Relaxed structures: LaNiBN

Films of LaNiBN with (001) faces were cut to different thicknesses. Each has the bulk's composition, and bare surfaces. The in-plane lattice was held at the bulk's, and all atoms relaxed.

The (001) surface of LaNiBN (P4/nmm), 7.4 Å film, relaxed in PBEsol:
8
Lattice="3.7048 0 0 0 3.7048 0 0 0 17.9612" pbc="T T F"
N 0 1.852 6.504
La 1.852 0 6.647
B 0 1.852 7.95
Ni 0 0 8.981
Ni 1.852 1.852 8.981
B 1.852 0 10.011
La 0 1.852 11.314
N 1.852 0 11.457

The (001) surface of LaNiBN (P4/nmm), 7.4 Å film, relaxed in r2SCAN:
8
Lattice="3.7317 0 0 0 3.7317 0 0 0 17.9612" pbc="T T F"
N 0 1.866 6.491
La 1.866 0 6.621
B 0 1.866 7.934
Ni 0 0 8.981
Ni 1.866 1.866 8.981
B 1.866 0 10.027
La 0 1.866 11.34
N 1.866 0 11.47

The (001) surface of LaNiBN (P4/nmm), 14.7 Å film, relaxed in PBEsol:
16
Lattice="3.7048 0 0 0 3.7048 0 0 0 25.3299" pbc="T T F"
N 0 1.852 6.475
La 1.852 0 6.621
B 0 1.852 7.917
Ni 0 0 8.97
Ni 1.852 1.852 8.97
B 1.852 0 10.015
La 0 1.852 11.366
N 1.852 0 11.461
N 0 1.852 13.869
La 1.852 0 13.964
B 0 1.852 15.315
Ni 0 0 16.36
Ni 1.852 1.852 16.36
B 1.852 0 17.413
La 0 1.852 18.709
N 1.852 0 18.855

The (001) surface of LaNiBN (P4/nmm), 14.7 Å film, relaxed in r2SCAN:
16
Lattice="3.7317 0 0 0 3.7317 0 0 0 25.3299" pbc="T T F"
N 0 1.866 6.373
La 1.866 0 6.501
B 0 1.866 7.813
Ni 0 0 8.903
Ni 1.866 1.866 8.903
B 1.866 0 10
La 0 1.866 11.343
N 1.866 0 11.444
N 0 1.866 13.885
La 1.866 0 13.986
B 0 1.866 15.33
Ni 0 0 16.427
Ni 1.866 1.866 16.427
B 1.866 0 17.517
La 0 1.866 18.829
N 1.866 0 18.957

The (001) surface of LaNiBN (P4/nmm), 22.1 Å film, relaxed in PBEsol:
24
Lattice="3.7048 0 0 0 3.7048 0 0 0 32.6985" pbc="T T F"
N 0 1.852 6.48
La 1.852 0 6.622
B 0 1.852 7.923
Ni 0 0 8.976
Ni 1.852 1.852 8.976
B 1.852 0 10.026
La 0 1.852 11.374
N 1.852 0 11.473
N 0 1.852 13.884
La 1.852 0 13.972
B 0 1.852 15.332
Ni 0 0 16.349
Ni 1.852 1.852 16.349
B 1.852 0 17.367
La 0 1.852 18.726
N 1.852 0 18.814
N 0 1.852 21.226
La 1.852 0 21.324
B 0 1.852 22.673
Ni 0 0 23.723
Ni 1.852 1.852 23.723
B 1.852 0 24.776
La 0 1.852 26.076
N 1.852 0 26.219

The (001) surface of LaNiBN (P4/nmm), 22.1 Å film, relaxed in r2SCAN:
24
Lattice="3.7317 0 0 0 3.7317 0 0 0 32.6985" pbc="T T F"
N 0 1.866 6.374
La 1.866 0 6.505
B 0 1.866 7.815
Ni 0 0 8.891
Ni 1.866 1.866 8.891
B 1.866 0 9.969
La 0 1.866 11.315
N 1.866 0 11.415
N 0 1.866 13.864
La 1.866 0 13.95
B 0 1.866 15.31
Ni 0 0 16.349
Ni 1.866 1.866 16.349
B 1.866 0 17.388
La 0 1.866 18.748
N 1.866 0 18.834
N 0 1.866 21.283
La 1.866 0 21.383
B 0 1.866 22.729
Ni 0 0 23.808
Ni 1.866 1.866 23.808
B 1.866 0 24.884
La 0 1.866 26.194
N 1.866 0 26.325
